Relaxed structures: PtPdSn4

In PtPdSn4, every Sn atom was replaced by Si, Ge or Pb. Each began in the structure of PtPdSn4, and the atoms and the lattice relaxed within its symmetry.

PtPdSn4 (P4/mmm), relaxed in PBEsol (our DFT code):
{"group": "P4/mmm", "cell": {"a": 4.557, "c": 6.475}, "sites": [["Pd", "1a", 0, 0, 0], ["Pt", "1d", 0.5, 0.5, 0.5], ["Sn", "4i", 0, 0.5, 0.2495]]}

PtPdSn4 (P4/mmm), relaxed in SOGGA (VASP):
{"group": "P4/mmm", "cell": {"a": 4.537, "c": 6.441}, "sites": [["Pd", "1a", 0, 0, 0], ["Pt", "1d", 0.5, 0.5, 0.5], ["Sn", "4i", 0, 0.5, 0.2494]]}

PtPdSn4 (P4/mmm), relaxed in AM05 (VASP):
{"group": "P4/mmm", "cell": {"a": 4.549, "c": 6.461}, "sites": [["Pd", "1a", 0, 0, 0], ["Pt", "1d", 0.5, 0.5, 0.5], ["Sn", "4i", 0, 0.5, 0.2496]]}

PtPdSn4 (P4/mmm), relaxed in HISS (our DFT code):
{"group": "P4/mmm", "cell": {"a": 4.558, "c": 6.456}, "sites": [["Pd", "1a", 0, 0, 0], ["Pt", "1d", 0.5, 0.5, 0.5], ["Sn", "4i", 0, 0.5, 0.25]]}

PtPdSi4 (P4/mmm), relaxed in AM05 (VASP):
{"group": "P4/mmm", "cell": {"a": 4.091, "c": 5.659}, "sites": [["Pd", "1a", 0, 0, 0], ["Pt", "1d", 0.5, 0.5, 0.5], ["Si", "4i", 0, 0.5, 0.2481]]}

PtPdSi4 (P4/mmm), relaxed in r2SCAN (VASP):
{"group": "P4/mmm", "cell": {"a": 4.16, "c": 5.535}, "sites": [["Pd", "1a", 0, 0, 0], ["Pt", "1d", 0.5, 0.5, 0.5], ["Si", "4i", 0, 0.5, 0.2477]]}

PtPdSi4 (P4/mmm), relaxed in HSE06 (our DFT code):
{"group": "P4/mmm", "cell": {"a": 4.156, "c": 5.494}, "sites": [["Pd", "1a", 0, 0, 0], ["Pt", "1d", 0.5, 0.5, 0.5], ["Si", "4i", 0, 0.5, 0.2476]]}

PtPdGe4 (P4/mmm), relaxed in AM05 (VASP):
{"group": "P4/mmm", "cell": {"a": 4.224, "c": 6.033}, "sites": [["Ge", "4i", 0, 0.5, 0.2493], ["Pd", "1a", 0, 0, 0], ["Pt", "1d", 0.5, 0.5, 0.5]]}

PtPdGe4 (P4/mmm), relaxed in r2SCAN (VASP):
{"group": "P4/mmm", "cell": {"a": 4.24, "c": 6.059}, "sites": [["Ge", "4i", 0, 0.5, 0.2499], ["Pd", "1a", 0, 0, 0], ["Pt", "1d", 0.5, 0.5, 0.5]]}

PtPdGe4 (P4/mmm), relaxed in HSE06 (our DFT code):
{"group": "P4/mmm", "cell": {"a": 4.256, "c": 5.995}, "sites": [["Ge", "4i", 0, 0.5, 0.2494], ["Pd", "1a", 0, 0, 0], ["Pt", "1d", 0.5, 0.5, 0.5]]}

PtPdPb4 (P4/mmm), relaxed in PBEsol (our DFT code):
{"group": "P4/mmm", "cell": {"a": 4.739, "c": 6.677}, "sites": [["Pb", "4i", 0, 0.5, 0.2498], ["Pd", "1a", 0, 0, 0], ["Pt", "1d", 0.5, 0.5, 0.5]]}

PtPdPb4 (P4/mmm), relaxed in SOGGA (VASP):
{"group": "P4/mmm", "cell": {"a": 4.714, "c": 6.647}, "sites": [["Pb", "4i", 0, 0.5, 0.2497], ["Pd", "1a", 0, 0, 0], ["Pt", "1d", 0.5, 0.5, 0.5]]}

PtPdPb4 (P4/mmm), relaxed in AM05 (VASP):
{"group": "P4/mmm", "cell": {"a": 4.73, "c": 6.669}, "sites": [["Pb", "4i", 0, 0.5, 0.2498], ["Pd", "1a", 0, 0, 0], ["Pt", "1d", 0.5, 0.5, 0.5]]}

PtPdPb4 (P4/mmm), relaxed in HISS (our DFT code):
{"group": "P4/mmm", "cell": {"a": 4.734, "c": 6.753}, "sites": [["Pb", "4i", 0, 0.5, 0.252], ["Pd", "1a", 0, 0, 0], ["Pt", "1d", 0.5, 0.5, 0.5]]}

PtPdPb4 (P4/mmm), relaxed in HSE06 (our DFT code):
{"group": "P4/mmm", "cell": {"a": 4.759, "c": 6.762}, "sites": [["Pb", "4i", 0, 0.5, 0.2516], ["Pd", "1a", 0, 0, 0], ["Pt", "1d", 0.5, 0.5, 0.5]]}

PtPdGe4 (P4/mmm), held on the lattice of PtPdSn4, relaxed in PBEsol (our DFT code):
{"group": "P4/mmm", "cell": {"a": 4.557, "c": 6.476}, "sites": [["Ge", "4i", 0, 0.5, 0.2578], ["Pd", "1a", 0, 0, 0], ["Pt", "1d", 0.5, 0.5, 0.5]]}

PtPdGe4 (P4/mmm), held on the lattice of PtPdSn4, relaxed in AM05 (VASP):
{"group": "P4/mmm", "cell": {"a": 4.549, "c": 6.462}, "sites": [["Ge", "4i", 0, 0.5, 0.2575], ["Pd", "1a", 0, 0, 0], ["Pt", "1d", 0.5, 0.5, 0.5]]}

PtPdGe4 (P4/mmm), held on the lattice of PtPdSn4, relaxed in r2SCAN (VASP):
{"group": "P4/mmm", "cell": {"a": 4.582, "c": 6.505}, "sites": [["Ge", "4i", 0, 0.5, 0.2607], ["Pd", "1a", 0, 0, 0], ["Pt", "1d", 0.5, 0.5, 0.5]]}

PtPdGe4 (P4/mmm), held on the lattice of PtPdSn4, relaxed in HSE06 (our DFT code):
{"group": "P4/mmm", "cell": {"a": 4.576, "c": 6.492}, "sites": [["Ge", "4i", 0, 0.5, 0.2628], ["Pd", "1a", 0, 0, 0], ["Pt", "1d", 0.5, 0.5, 0.5]]}
